Relaxed structures: Cu12As4PS15

A second P atom was put on S sites at different distances from the first, in P-doped Cu3AsS4. All runs used one cell of 32 atoms, in which the atoms and the lattice relaxed.

Cu12As4PS15 (Cm), relaxed in r2SCAN:
{"group": "Cm", "cell": {"a": 12.276, "b": 14.725, "c": 8.868, "beta": 133.77}, "sites": [["As", "2a", 0.327, 0, 0.1699], ["As", "2a", 0.3361, 0.5, 0.1686], ["As", "4b", 0.4159, 0.2498, 0.8316], ["Cu", "2a", 0.4204, 0, 0.8405], ["Cu", "2a", 0.4216, 0.5, 0.8429], ["Cu", "4b", 0.0805, 0.3748, 0.6677], ["Cu", "4b", 0.0844, 0.1237, 0.6739], ["Cu", "4b", 0.161, 0.125, 0.3276], ["Cu", "4b", 0.1622, 0.3753, 0.3281], ["Cu", "4b", 0.33, 0.2486, 0.1608], ["P", "2a", 0.1448, 0, 0.1741], ["S", "2a", 0.154, 0.5, 0.1715], ["S", "2a", 0.2312, 0.5, 0.8382], ["S", "2a", 0.2379, 0, 0.8459], ["S", "4b", 0.1451, 0.25, 0.1613], ["S", "4b", 0.23, 0.2503, 0.8272], ["S", "4b", 0.3912, 0.1253, 0.6589], ["S", "4b", 0.3943, 0.3747, 0.6633], ["S", "4b", 0.4801, 0.3744, 0.3385], ["S", "4b", 0.4816, 0.1233, 0.3354]]}

Cu12As4PS15 (Cm), relaxed in PBEsol:
{"group": "Cm", "cell": {"a": 12.187, "b": 14.626, "c": 8.799, "beta": 133.78}, "sites": [["As", "2a", 0.3266, 0, 0.1695], ["As", "2a", 0.336, 0.5, 0.1682], ["As", "4b", 0.4169, 0.2495, 0.8329], ["Cu", "2a", 0.4189, 0.5, 0.8394], ["Cu", "2a", 0.4203, 0, 0.8392], ["Cu", "4b", 0.0805, 0.3749, 0.6679], ["Cu", "4b", 0.0849, 0.1237, 0.6742], ["Cu", "4b", 0.1602, 0.1259, 0.3274], ["Cu", "4b", 0.1626, 0.3756, 0.3288], ["Cu", "4b", 0.3305, 0.2486, 0.161], ["P", "2a", 0.142, 0, 0.1734], ["S", "2a", 0.151, 0.5, 0.1704], ["S", "2a", 0.2293, 0.5, 0.8328], ["S", "2a", 0.2366, 0, 0.8415], ["S", "4b", 0.1494, 0.2503, 0.1676], ["S", "4b", 0.2278, 0.2504, 0.8276], ["S", "4b", 0.3904, 0.1234, 0.6559], ["S", "4b", 0.3946, 0.3764, 0.662], ["S", "4b", 0.4818, 0.3726, 0.3405], ["S", "4b", 0.483, 0.1246, 0.337]]}

Cu6As2PS7 (P1), close pair, relaxed in r2SCAN:
32
Lattice="-0.0296 6.363 6.1385 0.0209 -6.3851 6.1615 7.3728 -0.0402 6.1448" pbc="T T T"
As -0.002 1.08 2.991
S 0.008 -0.997 3.862
S 1.814 2.122 3.884
Cu 1.872 -4.313 6.117
Cu 0.036 -1.036 6.137
Cu 1.837 2.058 6.147
Cu -0.006 5.378 6.126
As 3.595 -1.173 6.161
S 5.538 -2.128 6.911
S 3.681 0.971 6.917
S 1.825 4.218 6.909
P 1.738 -2.243 6.964
Cu 3.681 -5.368 9.23
Cu 1.863 -2.146 9.176
Cu 5.547 -2.123 9.182
Cu 3.704 0.997 9.192
As -0.007 1.055 9.235
Cu 5.506 4.219 9.174
Cu 1.823 4.278 9.179
S 5.553 -4.258 9.983
S 0.004 -1.055 9.998
S 3.683 -1.139 10.031
S 1.852 2.13 9.963
S 5.551 2.096 10.007
S 3.683 5.249 10.031
Cu 5.54 -4.329 12.286
As 3.699 -1.109 12.295
Cu 5.523 2.085 12.28
P 7.383 -5.294 13.014
S 5.533 -2.202 13.061
S 3.674 1.015 13.09
S 7.348 1.046 13.122

Cu6As2PS7 (P1), close pair, relaxed in PBEsol:
32
Lattice="-0.0223 6.318 6.0945 0.0179 -6.3378 6.115 7.3208 -0.033 6.1022" pbc="T T T"
As 0.002 1.07 2.961
S 0.009 -1.017 3.843
S 1.826 2.117 3.864
Cu 1.869 -4.282 6.052
As 3.563 -1.157 6.125
Cu 0.02 -1.025 6.09
Cu 1.83 2.052 6.104
Cu -0.002 5.318 6.076
P 1.705 -2.24 6.924
S 5.515 -2.12 6.871
S 3.661 0.999 6.881
S 1.796 4.181 6.869
Cu 1.842 -2.126 9.129
Cu 5.508 -2.097 9.118
Cu 3.681 0.998 9.131
Cu 5.473 4.193 9.112
Cu 1.817 4.253 9.112
Cu 3.656 -5.324 9.165
As 0 1.046 9.168
S 5.486 -4.205 9.917
S 0.004 -1.079 9.937
S 3.656 -1.12 9.928
S 1.87 2.136 9.899
S 5.495 2.096 9.945
S 3.663 5.22 9.935
Cu 5.487 -4.287 12.178
As 3.684 -1.09 12.211
Cu 5.489 2.073 12.193
P 7.33 -5.254 12.888
S 5.531 -2.2 12.979
S 7.304 1.043 12.996
S 3.651 1.051 13.009

Cu6As2PS7 (Cc), middle pair, relaxed in r2SCAN:
{"group": "Cc", "cell": {"a": 12.296, "b": 12.802, "c": 9.582, "beta": 129.88}, "sites": [["As", "4a", 0.0081, 0.1657, 0.4997], ["As", "4a", 0.4979, 0.1662, 0.4995], ["Cu", "4a", 0.1258, 0.413, 0.7489], ["Cu", "4a", 0.1276, 0.0841, 0.2511], ["Cu", "4a", 0.2486, 0.1696, 0.9981], ["Cu", "4a", 0.2515, 0.3295, 0.5026], ["Cu", "4a", 0.3761, 0.4161, 0.2481], ["Cu", "4a", 0.3777, 0.0875, 0.7521], ["P", "4a", 0.1927, 0.1637, 0.4996], ["S", "4a", 0.0593, 0.0814, 0.7462], ["S", "4a", 0.064, 0.4189, 0.2516], ["S", "4a", 0.1821, 0.3356, 0.0007], ["S", "4a", 0.312, 0.4174, 0.753], ["S", "4a", 0.3128, 0.0784, 0.2484], ["S", "4a", 0.4343, 0.1718, 0.0006], ["S", "4a", 0.4367, 0.3329, 0.4997]]}

Cu6As2PS7 (Cc), middle pair, relaxed in PBEsol:
{"group": "Cc", "cell": {"a": 12.208, "b": 12.697, "c": 9.512, "beta": 129.86}, "sites": [["As", "4a", 0.003, 0.1666, 0.5012], ["As", "4a", 0.4915, 0.166, 0.4999], ["Cu", "4a", 0.1207, 0.0879, 0.2462], ["Cu", "4a", 0.1242, 0.4164, 0.7522], ["Cu", "4a", 0.2478, 0.3313, 0.4973], ["Cu", "4a", 0.2519, 0.1692, 0.0018], ["Cu", "4a", 0.3723, 0.0838, 0.7507], ["Cu", "4a", 0.3743, 0.413, 0.2505], ["P", "4a", 0.3052, 0.1641, 0.5008], ["S", "4a", 0.0645, 0.3359, 0.5005], ["S", "4a", 0.0664, 0.1696, 0.9988], ["S", "4a", 0.1902, 0.0765, 0.756], ["S", "4a", 0.1903, 0.418, 0.2495], ["S", "4a", 0.3156, 0.335, 0.9989], ["S", "4a", 0.4353, 0.4198, 0.7449], ["S", "4a", 0.4398, 0.0804, 0.2507]]}

Cu6As2PS7 (Pm), far pair, relaxed in r2SCAN:
{"group": "Pm", "cell": {"a": 6.157, "b": 7.323, "c": 6.417, "beta": 90.06}, "sites": [["As", "1a", 0.5117, 0, 0.8322], ["As", "1b", 0.0005, 0.5, 0.1672], ["Cu", "1a", 0.9988, 0, 0.1566], ["Cu", "1b", 0.4994, 0.5, 0.8391], ["Cu", "2c", 0.0032, 0.2501, 0.6723], ["Cu", "2c", 0.506, 0.2483, 0.3309], ["P", "1a", 0.8818, 0, 0.8279], ["S", "1a", 0.3718, 0, 0.1576], ["S", "1b", 0.3669, 0.5, 0.1726], ["S", "1b", 0.867, 0.5, 0.8356], ["S", "2c", 0.3741, 0.2486, 0.6631], ["S", "2c", 0.8748, 0.2501, 0.3395]]}

Cu6As2PS7 (Pm), far pair, relaxed in PBEsol:
{"group": "Pm", "cell": {"a": 6.113, "b": 7.271, "c": 6.367, "beta": 90.04}, "sites": [["As", "1a", 0.5124, 0, 0.8327], ["As", "1b", 0.9995, 0.5, 0.1658], ["Cu", "1a", 0.9999, 0, 0.1602], ["Cu", "1b", 0.4979, 0.5, 0.8393], ["Cu", "2c", 0.0046, 0.2515, 0.6712], ["Cu", "2c", 0.5056, 0.2482, 0.3305], ["P", "1a", 0.8865, 0, 0.8287], ["S", "1a", 0.3703, 0, 0.1619], ["S", "1b", 0.3716, 0.5, 0.1724], ["S", "1b", 0.8642, 0.5, 0.8298], ["S", "2c", 0.3727, 0.2513, 0.6612], ["S", "2c", 0.8729, 0.2465, 0.3417]]}
